Relaxed structures: SrHfCO

In SrHfCO, one O atom in 7 was replaced by N or P. All runs used one cell of 28 atoms, in which the atoms and the lattice relaxed.

SrHfCO (R3m), relaxed in PBE (VASP):
{"group": "R3m", "cell": {"a": 3.429, "c": 17.877}, "sites": [["C", "3a", 0, 0, 0.2698], ["Hf", "3a", 0, 0, 0.9929], ["O", "3a", 0, 0, 0.7396], ["Sr", "3a", 0, 0, 0.4977]]}

N substituting for O in SrHfCO (R3m), 1 in 7, spin-polarized, relaxed in PBE (VASP):
{"group": "R3", "cell": {"a": 9.061, "c": 17.927}, "sites": [["C", "3a", 0, 0, 0.4126], ["C", "9b", 0.0477, 0.8101, 0.0793], ["C", "9b", 0.1415, 0.4266, 0.412], ["Hf", "3a", 0, 0, 0.1369], ["Hf", "9b", 0.0461, 0.8165, 0.8047], ["Hf", "9b", 0.145, 0.4279, 0.1365], ["N", "3a", 0, 0, 0.8757], ["O", "9b", 0.0455, 0.8106, 0.5489], ["O", "9b", 0.1414, 0.4317, 0.8824], ["Sr", "3a", 0, 0, 0.6402], ["Sr", "9b", 0.0457, 0.8079, 0.3077], ["Sr", "9b", 0.1427, 0.4277, 0.6401]]}

P substituting for O in SrHfCO (R3m), 1 in 7, spin-polarized, relaxed in PBE (VASP):
{"group": "R3", "cell": {"a": 9.176, "c": 18.131}, "sites": [["C", "3a", 0, 0, 0.4107], ["C", "9b", 0.0521, 0.8124, 0.0782], ["C", "9b", 0.1446, 0.4286, 0.4153], ["Hf", "3a", 0, 0, 0.1357], ["Hf", "9b", 0.0492, 0.8012, 0.801], ["Hf", "9b", 0.1489, 0.4326, 0.1363], ["O", "9b", 0.0345, 0.8117, 0.5469], ["O", "9b", 0.147, 0.4412, 0.8806], ["P", "3a", 0, 0, 0.8859], ["Sr", "3a", 0, 0, 0.6426], ["Sr", "9b", 0.0381, 0.8031, 0.3049], ["Sr", "9b", 0.1263, 0.4093, 0.645]]}
